Relaxed structures: Ca8Ir8SO27

A second S atom was put on O sites at different distances from the first, in S-doped Ca2Ir2O7. All runs used one cell of 44 atoms, in which the atoms and the lattice relaxed.

Ca8Ir8SO27 (C2), relaxed in r2SCAN:
{"group": "C2", "cell": {"a": 10.303, "b": 10.202, "c": 10.315, "beta": 91.52}, "sites": [["Ca", "4c", 0.1214, 0.1265, 0.8738], ["Ca", "4c", 0.1247, 0.8722, 0.123], ["Ca", "4c", 0.1261, 0.399, 0.6403], ["Ca", "4c", 0.1299, 0.6275, 0.3749], ["Ir", "4c", 0.1229, 0.6264, 0.8792], ["Ir", "4c", 0.1234, 0.8726, 0.627], ["Ir", "4c", 0.1275, 0.3749, 0.1238], ["Ir", "4c", 0.1336, 0.1163, 0.3673], ["O", "2a", 0, 0.0015, 0], ["O", "2a", 0, 0.3031, 0], ["O", "2a", 0, 0.7003, 0], ["O", "2b", 0, 0.5108, 0.5], ["O", "2b", 0, 0.8028, 0.5], ["O", "4c", 0.0021, 0.995, 0.2993], ["O", "4c", 0.0046, 0.5015, 0.1947], ["O", "4c", 0.0497, 0.7505, 0.7524], ["O", "4c", 0.0609, 0.2458, 0.2412], ["O", "4c", 0.1944, 0.5033, 0.0053], ["O", "4c", 0.2024, 0.9903, 0.4969], ["O", "4c", 0.2355, 0.7377, 0.5633], ["O", "4c", 0.2445, 0.251, 0.7475], ["O", "4c", 0.2478, 0.7531, 0.9511], ["O", "4c", 0.2481, 0.5468, 0.7655], ["O", "4c", 0.2486, 0.9464, 0.7495], ["S", "2b", 0, 0.2083, 0.5]]}

Ca8Ir8SO27 (C2), relaxed in PBEsol:
{"group": "C2", "cell": {"a": 10.274, "b": 10.166, "c": 10.284, "beta": 91.52}, "sites": [["Ca", "4c", 0.1214, 0.1266, 0.8737], ["Ca", "4c", 0.1244, 0.8721, 0.123], ["Ca", "4c", 0.1263, 0.3992, 0.6406], ["Ca", "4c", 0.1301, 0.6274, 0.3751], ["Ir", "4c", 0.1228, 0.6264, 0.8793], ["Ir", "4c", 0.1233, 0.8725, 0.6268], ["Ir", "4c", 0.1275, 0.3749, 0.1238], ["Ir", "4c", 0.1337, 0.1163, 0.3671], ["O", "2a", 0, 0.0017, 0], ["O", "2a", 0, 0.3027, 0], ["O", "2a", 0, 0.701, 0], ["O", "2b", 0, 0.5105, 0.5], ["O", "2b", 0, 0.8021, 0.5], ["O", "4c", 0.0014, 0.9955, 0.2992], ["O", "4c", 0.0043, 0.5012, 0.1949], ["O", "4c", 0.0492, 0.7506, 0.7524], ["O", "4c", 0.0605, 0.2453, 0.2412], ["O", "4c", 0.1949, 0.5037, 0.0057], ["O", "4c", 0.2022, 0.9901, 0.497], ["O", "4c", 0.2351, 0.7368, 0.5633], ["O", "4c", 0.2448, 0.2511, 0.7476], ["O", "4c", 0.2475, 0.7535, 0.9515], ["O", "4c", 0.2484, 0.5461, 0.7659], ["O", "4c", 0.2489, 0.9467, 0.7492], ["S", "2b", 0, 0.21, 0.5]]}

Ca8Ir8SO27 (C2), relaxed in r2SCAN+D3(BJ)+SOC:
{"group": "C2", "cell": {"a": 10.283, "b": 10.182, "c": 10.295, "beta": 91.49}, "sites": [["Ca", "4c", 0.1219, 0.1259, 0.874], ["Ca", "4c", 0.1245, 0.8726, 0.1229], ["Ca", "4c", 0.1269, 0.3987, 0.6402], ["Ca", "4c", 0.1299, 0.6271, 0.3748], ["Ir", "4c", 0.1228, 0.6263, 0.8792], ["Ir", "4c", 0.1232, 0.8724, 0.6268], ["Ir", "4c", 0.1275, 0.3749, 0.1237], ["Ir", "4c", 0.1331, 0.1168, 0.3669], ["O", "2a", 0, 0.0015, 0], ["O", "2a", 0, 0.3036, 0], ["O", "2a", 0, 0.7009, 0], ["O", "2b", 0, 0.5097, 0.5], ["O", "2b", 0, 0.8017, 0.5], ["O", "4c", 0.0015, 0.9953, 0.2989], ["O", "4c", 0.0041, 0.5011, 0.1949], ["O", "4c", 0.0495, 0.7504, 0.7522], ["O", "4c", 0.0606, 0.2455, 0.2408], ["O", "4c", 0.1956, 0.5036, 0.0055], ["O", "4c", 0.2016, 0.9903, 0.4967], ["O", "4c", 0.2356, 0.7377, 0.5631], ["O", "4c", 0.2449, 0.2511, 0.7476], ["O", "4c", 0.2478, 0.7531, 0.951], ["O", "4c", 0.2483, 0.5468, 0.7651], ["O", "4c", 0.2489, 0.947, 0.7492], ["S", "2b", 0, 0.2092, 0.5]]}

Ca4Ir4SO13 (P1), close pair, relaxed in r2SCAN:
44
Lattice="5.1506 0.079 5.1499 5.1783 -0.0008 -5.1789 0.0792 10.3758 0.0787" pbc="T T T"
O 5.187 5.162 -5.078
Ca 6.45 6.504 -3.777
S 5.361 10.37 -2.989
S 5.663 2.641 -2.69
O 7.851 4.727 -2.506
O 2.6 5.722 -2.482
O 4.608 7.744 -2.547
O 7.751 7.846 -2.514
O 5.22 5.264 -1.935
Ca 9.084 6.543 -1.261
Ir 6.547 3.962 -1.203
Ir 3.903 6.504 -1.23
Ca 3.724 1.318 -1.126
Ca 6.553 8.963 -0.984
O 7.849 2.656 -0.51
O 2.572 7.716 -0.533
O 5.148 0.041 0.037
O 7.25 5.341 0.038
O 2.243 10.207 -0.003
O 8.333 10.43 -0.026
O 5.269 3.252 0.11
O 3.207 5.293 0.102
O 5.155 7.287 0.073
O 2.676 2.803 0.431
O 7.785 7.746 0.573
Ir 1.547 1.316 1.048
Ca 6.448 1.356 1.298
Ir 3.93 3.998 1.335
Ca 8.806 4.125 1.27
Ir 9.027 9.125 1.275
Ir 6.469 6.544 1.355
Ca 3.942 9.082 1.395
O 5.219 5.243 2.102
O 2.814 0.663 2.415
O 4.656 2.674 2.577
O 7.709 2.671 2.597
O 5.722 7.844 2.605
O 7.713 9.834 2.554
O 5.247 10.414 3.167
Ir 3.909 1.356 3.836
Ca 6.428 4.005 3.883
Ir 6.49 9.09 3.893
O 5.33 2.049 4.931
O 5.152 8.361 5.152

Ca4Ir4SO13 (P1), close pair, relaxed in PBEsol:
44
Lattice="5.1338 0.0832 5.133 5.1588 -0.0011 -5.1593 0.083 10.3448 0.0832" pbc="T T T"
O 5.17 5.147 -5.056
Ca 6.428 6.485 -3.758
S 5.335 10.347 -2.957
S 5.628 2.629 -2.67
O 7.821 4.718 -2.495
O 2.593 5.701 -2.47
O 4.599 7.723 -2.538
O 7.726 7.823 -2.5
O 5.208 5.249 -1.928
Ca 9.057 6.527 -1.254
Ir 6.528 3.956 -1.194
Ir 3.893 6.486 -1.223
Ca 3.708 1.318 -1.113
Ca 6.535 8.938 -0.976
O 7.827 2.653 -0.505
O 2.564 7.692 -0.525
O 5.133 0.043 0.037
O 7.237 5.33 0.04
O 2.24 10.177 -0.002
O 8.308 10.399 -0.025
O 5.259 3.245 0.118
O 3.195 5.28 0.107
O 5.141 7.271 0.077
O 2.671 2.796 0.431
O 7.763 7.722 0.566
Ir 1.537 1.313 1.05
Ca 6.43 1.354 1.293
Ir 3.92 3.988 1.334
Ca 8.777 4.116 1.268
Ir 8.998 9.098 1.274
Ir 6.45 6.527 1.353
Ca 3.929 9.061 1.396
O 5.203 5.231 2.106
O 2.798 0.662 2.406
O 7.684 9.807 2.541
O 4.648 2.668 2.572
O 7.684 2.666 2.59
O 5.698 7.823 2.602
O 5.232 10.388 3.155
Ir 3.898 1.355 3.822
Ca 6.407 3.994 3.875
Ir 6.471 9.068 3.882
O 5.313 2.048 4.923
O 5.143 8.338 5.143

Ca4Ir4SO13 (P1), middle pair, relaxed in r2SCAN:
44
Lattice="5.1449 0.0738 5.1935 5.1414 -0.1058 -5.1896 -0.0322 10.3543 0.1799" pbc="T T T"
O 5.097 5.09 -5.039
O 5.325 9.94 -3.12
O 7.672 4.545 -2.491
O 4.598 7.59 -2.528
O 2.586 9.736 -2.459
S 5.545 2.135 -2.183
O 5.097 5.083 -1.874
Ca 6.457 8.653 -1.325
Ca 3.002 1.34 -1.205
Ir 3.824 6.411 -1.177
Ir 6.469 3.891 -1.083
S 5.401 0.605 -0.761
O 2.566 7.706 -0.467
O 7.834 2.605 -0.38
O 0.165 1.915 -0.064
O 8.345 0.051 0.104
O 3.064 5.167 0.125
O 7.213 5.341 0.08
O 5.101 7.259 0.114
O 2.124 10.117 0.232
O 5.271 3.306 0.331
O 2.565 2.621 0.678
O 7.649 7.83 0.653
Ir 1.376 1.128 1.308
Ir 3.832 3.935 1.435
Ca 8.806 4.108 1.395
Ca 1.278 6.414 1.387
Ir 6.398 6.522 1.428
Ir 8.995 9.007 1.416
Ca 6.432 1.507 1.457
Ca 3.839 8.967 1.472
O 5.064 5.267 2.201
O 2.691 0.471 2.637
O 7.523 2.858 2.633
O 2.616 7.693 2.611
O 4.597 2.624 2.682
O 7.65 5.778 2.741
O 5.643 7.82 2.686
O 5.213 0.059 3.079
Ir 3.903 1.329 3.949
Ca 6.302 4.074 4.006
Ca 3.889 6.515 3.993
Ir 6.419 9.041 4.016
O 5.036 8.325 5.216

Ca4Ir4SO13 (P1), middle pair, relaxed in PBEsol:
44
Lattice="5.1253 0.0737 5.1737 5.1254 -0.102 -5.1733 -0.0286 10.3208 0.1761" pbc="T T T"
O 5.08 5.072 -5.029
O 5.311 9.919 -3.102
O 7.647 4.544 -2.489
O 4.584 7.566 -2.529
O 2.585 9.709 -2.448
S 5.538 2.135 -2.18
O 5.082 5.07 -1.877
Ca 6.417 8.606 -1.332
Ca 3.038 1.332 -1.196
Ir 3.809 6.389 -1.178
Ir 6.449 3.881 -1.088
S 5.435 0.599 -0.754
O 2.548 7.676 -0.465
O 7.806 2.6 -0.379
O 0.164 1.915 -0.062
O 8.319 0.052 0.098
O 3.048 5.15 0.121
O 7.193 5.326 0.074
O 5.075 7.239 0.11
O 2.124 10.091 0.22
O 5.253 3.284 0.32
O 7.614 7.811 0.643
O 2.56 2.611 0.664
Ir 1.372 1.131 1.299
Ir 3.819 3.924 1.426
Ca 8.769 4.101 1.382
Ca 1.276 6.388 1.371
Ir 6.373 6.505 1.418
Ir 8.964 8.982 1.406
Ca 6.388 1.518 1.476
Ca 3.819 8.936 1.465
O 5.049 5.252 2.19
O 2.681 0.472 2.622
O 7.514 2.842 2.633
O 2.605 7.664 2.597
O 4.587 2.627 2.679
O 7.622 5.755 2.724
O 5.618 7.801 2.673
O 5.185 0.062 3.066
Ir 3.884 1.329 3.936
Ca 6.282 4.054 3.991
Ca 3.877 6.494 3.975
Ir 6.395 9.019 3.995
O 5.017 8.297 5.196

Ca4Ir4SO13 (C2), far pair, relaxed in r2SCAN:
{"group": "C2", "cell": {"a": 10.434, "b": 10.177, "c": 10.47, "beta": 90.0}, "sites": [["Ca", "4c", 0.1222, 0.1287, 0.8771], ["Ca", "4c", 0.1223, 0.8713, 0.1228], ["Ca", "4c", 0.1361, 0.6045, 0.3606], ["Ca", "4c", 0.1361, 0.3955, 0.6393], ["Ir", "4c", 0.1251, 0.3741, 0.1201], ["Ir", "4c", 0.1251, 0.6259, 0.8799], ["Ir", "4c", 0.1304, 0.8799, 0.636], ["Ir", "4c", 0.1304, 0.12, 0.364], ["O", "2a", 0, 0, 0], ["O", "2a", 0, 0.3021, 0], ["O", "2a", 0, 0.6979, 0], ["O", "2b", 0, 0.5, 0.5], ["O", "4c", 0, 0, 0.7043], ["O", "4c", 0, 0.5, 0.1935], ["O", "4c", 0.0579, 0.2452, 0.2379], ["O", "4c", 0.0579, 0.7548, 0.7621], ["O", "4c", 0.1921, 0.5, 0], ["O", "4c", 0.2039, 0, 0.5], ["O", "4c", 0.2487, 0.4534, 0.2359], ["O", "4c", 0.2487, 0.5466, 0.7641], ["O", "4c", 0.25, 0.75, 0.5741], ["O", "4c", 0.25, 0.25, 0.7482], ["O", "4c", 0.25, 0.75, 0.9534], ["S", "2b", 0, 0.2125, 0.5], ["S", "2b", 0, 0.7875, 0.5]]}

Ca4Ir4SO13 (C2), far pair, relaxed in PBEsol:
{"group": "C2", "cell": {"a": 10.403, "b": 10.135, "c": 10.438, "beta": 90.0}, "sites": [["Ca", "4c", 0.1221, 0.3713, 0.6229], ["Ca", "4c", 0.1221, 0.6287, 0.3771], ["Ca", "4c", 0.1365, 0.1043, 0.8606], ["Ca", "4c", 0.1365, 0.8957, 0.1394], ["Ir", "4c", 0.1251, 0.1259, 0.3798], ["Ir", "4c", 0.1251, 0.8741, 0.6202], ["Ir", "4c", 0.1305, 0.62, 0.8641], ["Ir", "4c", 0.1305, 0.38, 0.1359], ["O", "2a", 0, 0, 0], ["O", "2b", 0, 0.1984, 0.5], ["O", "2b", 0, 0.5, 0.5], ["O", "2b", 0, 0.8016, 0.5], ["O", "4c", 0, 0, 0.3064], ["O", "4c", 0, 0.5, 0.7958], ["O", "4c", 0.0576, 0.7447, 0.738], ["O", "4c", 0.0576, 0.2553, 0.262], ["O", "4c", 0.1928, 0, 0.5], ["O", "4c", 0.2034, 0.5, 0], ["O", "4c", 0.2489, 0.0459, 0.2643], ["O", "4c", 0.2489, 0.9541, 0.7357], ["O", "4c", 0.25, 0.75, 0.9263], ["O", "4c", 0.25, 0.25, 0.7516], ["O", "4c", 0.25, 0.25, 0.4537], ["S", "2a", 0, 0.2855, 0], ["S", "2a", 0, 0.7145, 0]]}

Ca4Ir4SO13 (C2), far pair, relaxed in r2SCAN+D3(BJ)+SOC:
{"group": "C2", "cell": {"a": 10.413, "b": 10.16, "c": 10.445, "beta": 90.0}, "sites": [["Ca", "4c", 0.1222, 0.128, 0.8775], ["Ca", "4c", 0.1222, 0.8721, 0.1225], ["Ca", "4c", 0.1369, 0.6046, 0.3607], ["Ca", "4c", 0.1369, 0.3954, 0.6392], ["Ir", "4c", 0.125, 0.6259, 0.88], ["Ir", "4c", 0.125, 0.3741, 0.12], ["Ir", "4c", 0.1298, 0.8794, 0.636], ["Ir", "4c", 0.1299, 0.1206, 0.364], ["O", "2a", 0, 0, 0], ["O", "2a", 0, 0.3016, 0], ["O", "2a", 0, 0.6984, 0], ["O", "2b", 0, 0.5, 0.5], ["O", "4c", 0, 0.5, 0.1933], ["O", "4c", 0, 0, 0.7046], ["O", "4c", 0.0577, 0.755, 0.7623], ["O", "4c", 0.0577, 0.245, 0.2377], ["O", "4c", 0.1933, 0.5, 0], ["O", "4c", 0.2028, 0, 0.5], ["O", "4c", 0.2487, 0.4531, 0.2366], ["O", "4c", 0.2487, 0.5469, 0.7634], ["O", "4c", 0.2499, 0.7499, 0.5733], ["O", "4c", 0.25, 0.25, 0.0469], ["O", "4c", 0.25, 0.25, 0.7482], ["S", "2b", 0, 0.2139, 0.5], ["S", "2b", 0, 0.7861, 0.5]]}
